Computed properties of Zr2VCN2 (I4/mmm)

This crystal was derived from Ti2VCN2 (I4/mmm; itself made from TiN by substitution) by replacing Ti by Zr.

How was it computed?
The DFT code relaxed the cell in r2SCAN, with the DFT code's soft PAW datasets, plane waves to 500 eV, Gaussian smearing of 0.1 eV. A copy was also relaxed with PBEsol.

Computing times, on virtual CPUs of a shared Intel Xeon (Granite Rapids) server
Method | k-points | Work | Runs | Total CPU time
r2SCAN | 13×13×13 | 5 cells of 6 atoms, relaxed, with plasma energy | 39 | 1.8 h
PBEsol | 13×13×13 | 5 cells of 6 atoms, relaxed, some with phonons, elastic constants, plasma energy and resistivity | 157 | 21 h
r2SCAN+D3(BJ)+SOC | 13×13×13 | 5 cells of 6 atoms, relaxed | 31 | 3.2 h
This crystal was computed as one of a series. A total includes any relaxation, mostly from another method's geometry, and further runs for band edges, spin states, other properties or references, whose cells and meshes can differ.

A machine-learned potential finds that this structure, once disturbed, distorts and gains at least 7 meV per atom. The formation energy's elemental references include diamond-cubic C. The plasma energy is the unscreened one, from the bands' slopes on the Fermi surface, which was sampled on a fine grid of its own, and not on the k-mesh. It is not the plasmon's energy, which is shifted by transitions between bands. Among metals that have been measured, Drude fits to optical data mostly come within 10% of such values for simple and noble metals. They are up to about 40% lower for transition metals and their compounds, and lower still for strongly correlated ones. The mean over directions is a root mean square, and can be far from the value in any one direction: here the values in the basal plane and along c differ by a factor of up to 3.4. The product ρλ of resistivity and mean free path follows from the Fermi surface alone, which was sampled on a fine grid of its own, and not on the k-mesh. It assumes one mean free path λ for all electrons, and gives neither ρ nor λ by itself. The smaller it is, the less resistivity a thin film's or wire's surfaces add. As a guide to real films it is rough: among metals that have been measured, fits to resistivity against thickness match it for some, and are larger for most, at times tenfold. The mean over directions is a harmonic one, and can be far from the value in any one direction: here the values in the basal plane and along c differ by a factor of up to 6.9.

Where are the atoms?
The crystal is tetragonal (I4/mmm). Its primitive cell in extended XYZ format, in Å:
6
Lattice="0 -3.1433 0 -3.1433 0 0 1.5717 -1.5717 -6.8708" pbc="T T T"
C -1.572 -1.572 0
N 0 -3.143 -2.278
N -1.572 -1.572 -4.593
Zr -1.572 -1.572 -2.169
Zr 0 -3.143 -4.702
V 0 0 0

What is known of its stability?
At 0 K, PBEsol finds no imaginary vibration at the zone centre.

What does the calculation predict?
Property | r2SCAN | PBEsol
Formation energy (eV/atom) | −1.394 | −1.339
Volume per atom (Å³) | 11.31 | 11.03
Drude plasma energy (mean over directions), in eV | 5.48 | 5.48
Resistivity times mean free path, ρλ (mean over directions), in 10⁻¹⁶ Ω m² | 9.63 | 9.45

It has no band gap in r2SCAN, and the states at the Fermi level are mainly V d and Zr d.